Relaxed structures from a DFT study of B on C's site in C (Fd-3m)

They can include metastable forms and reference structures, such as a clean host or a free molecule. Learned potentials proposed many of the starting structures, and made any amorphous part.

A periodic cell (BC127, charge -1), relaxed in DD-RSH-CAM:
128
Lattice="7.1195 -7.1195 0 7.1195 0 7.1195 0 -7.1195 7.1195" pbc="T T T"
C 4.891 -4 1.332
C 3.119 -2.228 1.33
C 6.652 -5.762 1.356
C 1.357 -0.466 1.355
C 7.573 -8.456 2.228
C 5.779 -6.665 2.228
C 4.002 -4.894 2.225
C 2.224 -3.114 2.224
C 6.676 -7.563 3.112
C 4.89 -5.787 3.118
C 8.453 -5.785 3.111
C 3.114 -4.005 3.113
C 6.678 -4.001 3.118
C 1.332 -2.228 3.117
C 4.895 -2.223 3.114
C 3.119 -0.442 3.118
C 7.566 -10.233 4.003
C 5.785 -8.453 4.004
C 9.343 -8.455 4.005
C 4.003 -6.672 4.004
C 7.563 -6.673 4.003
C 2.224 -4.894 4.004
C 5.782 -4.894 4.004
C 4.002 -3.114 4.003
C 6.675 -9.345 4.894
C 4.895 -7.564 4.893
C 8.455 -7.563 4.894
C 3.119 -5.787 4.891
C 6.675 -5.784 4.894
C 10.235 -5.783 4.894
C 1.332 -4 4.889
C 4.895 -4.005 4.894
C 8.455 -4.005 4.893
C 3.114 -2.224 4.895
C 6.677 -2.229 4.89
C 4.892 -0.441 4.89
C 7.572 -12.009 5.779
C 5.785 -10.235 5.786
C 9.343 -10.234 5.783
C 4.002 -8.452 5.785
C 7.563 -8.454 5.783
C 11.122 -8.455 5.783
C 2.228 -6.665 5.78
C 5.783 -6.674 5.784
C 9.344 -6.674 5.784
C 4.004 -4.893 5.783
C 7.563 -4.894 5.784
C 5.782 -3.115 5.784
C 6.676 -11.128 6.675
C 4.895 -9.343 6.673
C 8.455 -9.344 6.673
C 3.112 -7.563 6.675
C 6.674 -7.564 6.674
C 10.236 -7.563 6.674
C 1.358 -5.761 6.651
C 4.894 -5.784 6.674
C 8.455 -5.784 6.673
C 12.018 -5.784 6.675
C 3.119 -4.001 6.677
C 6.675 -4.003 6.674
C 10.234 -4.004 6.674
C 4.891 -2.228 6.677
C 8.454 -2.222 6.674
C 6.653 -0.466 6.65
B 7.562 -13.793 7.563
C 5.779 -12.009 7.574
C 9.347 -12.011 7.555
C 4.004 -10.234 7.566
C 7.563 -10.236 7.563
C 11.123 -10.234 7.561
C 2.228 -8.458 7.572
C 5.783 -8.454 7.564
C 9.343 -8.454 7.563
C 12.899 -8.457 7.554
C 4.002 -6.675 7.564
C 7.563 -6.674 7.564
C 11.126 -6.674 7.564
C 5.783 -4.894 7.563
C 9.343 -4.895 7.564
C 7.563 -3.112 7.564
C 8.454 -11.127 8.452
C 6.675 -9.345 8.453
C 10.235 -9.344 8.453
C 4.895 -7.564 8.454
C 8.455 -7.565 8.454
C 12.018 -7.563 8.452
C 3.112 -5.786 8.454
C 6.675 -5.784 8.454
C 10.236 -5.785 8.454
C 4.895 -4.005 8.454
C 8.455 -4.004 8.453
C 6.676 -2.221 8.452
C 9.346 -13.804 9.348
C 7.553 -12.009 9.347
C 11.122 -12.016 9.342
C 5.782 -10.233 9.345
C 9.341 -10.235 9.341
C 12.905 -10.232 9.341
C 4.003 -8.455 9.344
C 7.563 -8.454 9.344
C 11.124 -8.453 9.342
C 5.783 -6.674 9.344
C 9.343 -6.674 9.343
C 7.564 -4.894 9.343
C 10.235 -11.124 10.232
C 8.455 -9.344 10.234
C 12.016 -9.343 10.233
C 6.675 -7.564 10.234
C 10.236 -7.564 10.234
C 4.895 -5.784 10.234
C 8.455 -5.784 10.234
C 6.675 -4.004 10.233
C 11.123 -13.796 11.124
C 9.342 -12.015 11.122
C 12.904 -12.015 11.124
C 7.561 -10.234 11.123
C 11.123 -10.233 11.123
C 5.783 -8.454 11.123
C 9.342 -8.453 11.124
C 7.564 -6.674 11.124
C 12.016 -11.124 12.014
C 10.235 -9.343 12.014
C 8.454 -7.563 12.016
C 6.677 -5.785 12.015
C 12.899 -13.802 12.899
C 11.124 -12.014 12.905
C 9.342 -10.233 12.904
C 7.553 -8.458 12.898
